Relaxed structures: Ti2GeSi3

A uniaxial stress strained Ti2GeSi3 along [001]. Positive strain is tensile. Indices refer to the conventional cell of the ordered crystal (C222). The atoms and the rest of the lattice relaxed, so that the only stress is the imposed one.

Ti2GeSi3 (C222), relaxed in PBE (GPAW):
{"group": "C222", "cell": {"a": 4.87, "b": 8.642, "c": 8.375}, "sites": [["Ge", "4j", 0, 0.5, 0.3311], ["Si", "4i", 0, 0, 0.1589], ["Si", "4k", 0.25, 0.25, 0.5837], ["Si", "4k", 0.25, 0.25, 0.9131], ["Ti", "2b", 0, 0.5, 0], ["Ti", "2d", 0, 0, 0.5], ["Ti", "4k", 0.25, 0.25, 0.2484]]}

Ti2GeSi3 (C222), -1.2% uniaxial strain along [001], relaxed in PBE (GPAW):
{"group": "C222", "cell": {"a": 4.876, "b": 8.647, "c": 8.275}, "sites": [["Ge", "4j", 0, 0.5, 0.3313], ["Si", "4i", 0, 0, 0.1593], ["Si", "4k", 0.25, 0.25, 0.5839], ["Si", "4k", 0.25, 0.25, 0.9132], ["Ti", "2b", 0, 0.5, 0], ["Ti", "2d", 0, 0, 0.5], ["Ti", "4k", 0.25, 0.25, 0.2486]]}

Ti2GeSi3 (C222), +1.2% uniaxial strain along [001], relaxed in PBE (GPAW):
{"group": "C222", "cell": {"a": 4.864, "b": 8.638, "c": 8.476}, "sites": [["Ge", "4j", 0, 0.5, 0.331], ["Si", "4i", 0, 0, 0.1584], ["Si", "4k", 0.25, 0.25, 0.5836], ["Si", "4k", 0.25, 0.25, 0.9131], ["Ti", "2b", 0, 0.5, 0], ["Ti", "2d", 0, 0, 0.5], ["Ti", "4k", 0.25, 0.25, 0.2482]]}

Ti2GeSi3 (C222), +2.4% uniaxial strain along [001], relaxed in PBE (GPAW):
{"group": "C222", "cell": {"a": 4.858, "b": 8.633, "c": 8.577}, "sites": [["Ge", "4j", 0, 0.5, 0.3309], ["Si", "4i", 0, 0, 0.1578], ["Si", "4k", 0.25, 0.25, 0.5835], ["Si", "4k", 0.25, 0.25, 0.9129], ["Ti", "2b", 0, 0.5, 0], ["Ti", "2d", 0, 0, 0.5], ["Ti", "4k", 0.25, 0.25, 0.248]]}

Ti2GeSi3 (C222), +2.4% uniaxial strain along [001], other dimensions held, relaxed in PBE (GPAW):
{"group": "C222", "cell": {"a": 4.87, "b": 8.642, "c": 8.577}, "sites": [["Ge", "4j", 0, 0.5, 0.3309], ["Si", "4i", 0, 0, 0.1579], ["Si", "4k", 0.25, 0.25, 0.5835], ["Si", "4k", 0.25, 0.25, 0.9129], ["Ti", "2b", 0, 0.5, 0], ["Ti", "2d", 0, 0, 0.5], ["Ti", "4k", 0.25, 0.25, 0.248]]}
